Crystal record: ZrTaSn2Te8 (P2/m)

This crystal was derived from ZrTaSn2Se8 (P2/m; itself made from SnSe2 by substitution) by replacing Se by Te.

Structure relaxed by r2SCAN+D3(BJ) in the program VASP. Also run on that structure: the hybrid HSE06+D3(BJ) (VASP) and MS-B86bl (VASP). Relaxed separately: rev-vdW-DF2 (VASP).

Computing times, on virtual CPUs of a shared Intel Xeon server
Method | k-points | One run
r2SCAN+D3(BJ) (VASP) | 4×9×4 | not given
r2SCAN+D3(BJ) (GPAW) | 4×9×4 | 11 min on 8 CPUs
rev-vdW-DF2 (VASP) | 4×9×4 | not given
MS-B86bl (VASP) | 4×9×4 | not given
r2SCAN+rVV10 (VASP) | 4×9×4 | not given
HSE06+D3(BJ) (VASP) | 4×8×4 | not given
One run is the wall time to compute the 12-atom cell from scratch, at fixed geometry with those k-points, plus any analysis of its bands, orbitals and charges, which differs between methods. HSE06+D3(BJ) (VASP) takes its exact exchange from every second k-point along each axis.

HSE06+D3(BJ) tends to make a metal's bands too wide and its moments too large, so a GGA is often nearer to measurement. MS-B86bl is a meta-GGA “made simple”, meant for molecules on metals. The density of states is a broadened average over interpolated bands, and can be 20% or more from the value at the Fermi level itself.

Method | Formation energy (eV/atom) | Volume per atom (Å³) | Density of states within 0.4 eV of E_F (states/eV per atom)
r2SCAN+D3(BJ) | −0.417 | 31.62 | 0.40
HSE06+D3(BJ) | n/a | n/a | 0.29
rev-vdW-DF2 | −0.338 | 31.10 | 0.53
MS-B86bl | n/a | n/a | 0.45

It has no band gap in r2SCAN+D3(BJ), and the states at the Fermi level are mainly Te p and Ta d. It has none in HSE06+D3(BJ) either.

data_ZrTaSn2Te8
_symmetry_space_group_name_H-M 'P2/m'
_symmetry_Int_Tables_number 10
_cell_length_a 9.804
_cell_length_b 3.882
_cell_length_c 10.02
_cell_angle_alpha 90
_cell_angle_beta 95.71
_cell_angle_gamma 90
loop_
_atom_site_label
_atom_site_fract_x
_atom_site_fract_y
_atom_site_fract_z
Te1 0.0523 0.5 0.7139
Te2 0.5512 0.5 0.201
Te3 0.2205 0 0.0305
Te4 0.2943 0 0.4748
Zr1 0 0 0.5
Sn1 0.2474 0.5 0.2574
Ta1 0.5 0 0